Cubic PbCr3Sn4O12 from first principles

The starting structure is that of PbCu3Sn4O12 (Im-3), with Cu replaced by Cr.

VASP relaxed the atoms and the lattice in PBE+U, with PBE PAW potentials (O, Cr_pv, Sn_d, Pb_d), a 520 eV cutoff, Gaussian smearing of 0.05 eV, U = 3.7 eV on Cr d and 4×4×4 k-points along the computed cell's own vectors. r2SCAN was run once at that geometry, with no U, from the same starting spins. Its potential for Cr has the 3p shell in the core. The spins are collinear and spin–orbit coupling is left out, so no moment has an orbital part. An atom's moment is the part within a sphere round it, so the atoms' moments needn't add up to the cell's. In a test, such moments on V to Ni lay typically 0.2 to 0.4 μB from measured ordered moments. In a test, a search of spin orders like the one below ended with antiparallel spins for three in four known antiferromagnets, and with parallel ones for seven in eight ferromagnets.

Computing times, on virtual CPUs of a shared server
Method | k-points | Work | Runs | Total CPU time
PBE+U (VASP) | 4×4×4 | 1 cell of 20 atoms, relaxed | 4 | 47 min
r2SCAN (VASP) | 4×4×4 | 1 cell of 20 atoms, fixed geometry | 1 | 49 min
A total includes any relaxation, mostly from another method's geometry, and further runs for band edges, spin states, other properties or references, whose cells and meshes can differ.

The PBE+U formation energy is against the pure elements, each relaxed by the same method but with no U on Cr. It includes the fitted corrections of Wang et al. (2021) that the Materials Project uses: −0.687 eV for each O and −1.999 eV for each Cr. In a test on known compounds, such values lay typically 0.05 eV per atom from measured enthalpies, and over 0.18 in one case of ten. It doesn't show whether the crystal is stable against other compounds.

The crystal is cubic (Im-3). Its 20-atom cell in extended XYZ format, in Å:
20
Lattice="-3.9532 3.9532 3.9532 3.9532 -3.9532 3.9532 3.9532 3.9532 -3.9532" pbc="T T T"
O 1.424 5.475 0
O 1.424 2.431 0
O 0 1.424 5.475
O 3.953 2.529 1.522
O 5.475 0 1.424
O 3.953 2.529 -1.522
O 2.529 1.522 3.953
O 2.431 0 1.424
O 1.522 3.953 2.529
O 2.529 -1.522 3.953
O 0 1.424 2.431
O -1.522 3.953 2.529
Cr 3.953 0 0
Cr 0 0 3.953
Cr 0 3.953 0
Sn 1.977 1.977 1.977
Sn -1.977 1.977 1.977
Sn 1.977 1.977 -1.977
Sn 1.977 -1.977 1.977
Pb 0 0 0

Spin moments in μB, in the same order of atoms:
PBE+U: 0.03 0.03 −0.01 −0.01 −0.02 −0.01 0.03 −0.02 −0.02 0.03 −0.01 −0.02 3.74 3.74 −3.74 0.00 0.00 0.00 0.00 0.01
r2SCAN: 0.03 0.03 0.00 0.00 −0.02 0.00 0.03 −0.02 −0.02 0.03 0.00 −0.02 3.72 3.72 −3.72 0.01 0.01 0.01 0.01 0.01

Property | Method and value
Net spin moment of the 20-atom cell | PBE+U gives 4.00 μB, r2SCAN gives 4.00 μB
Formation energy | PBE+U gives −1.978 eV/atom
Volume | PBE+U gives 12.36 Å³ per atom

In PBE+U the state given has antiparallel spins that don't cancel, and a gap at the computed k-points. Its spins started with sizes of 4 μB on Cr. The crystal was first relaxed from a start with parallel spins, and one other pattern of signs was then tried at that geometry. That lay 1 meV per atom of Cr below the first state, so it was relaxed in its turn and is the one given. The first had parallel spins, with a net moment of 12.00 μB for this cell. So small a difference leaves the true order open. The relaxation kept the symmetry of the atoms and their starting spins. Any distortions of under 0.02 Å were then averaged out.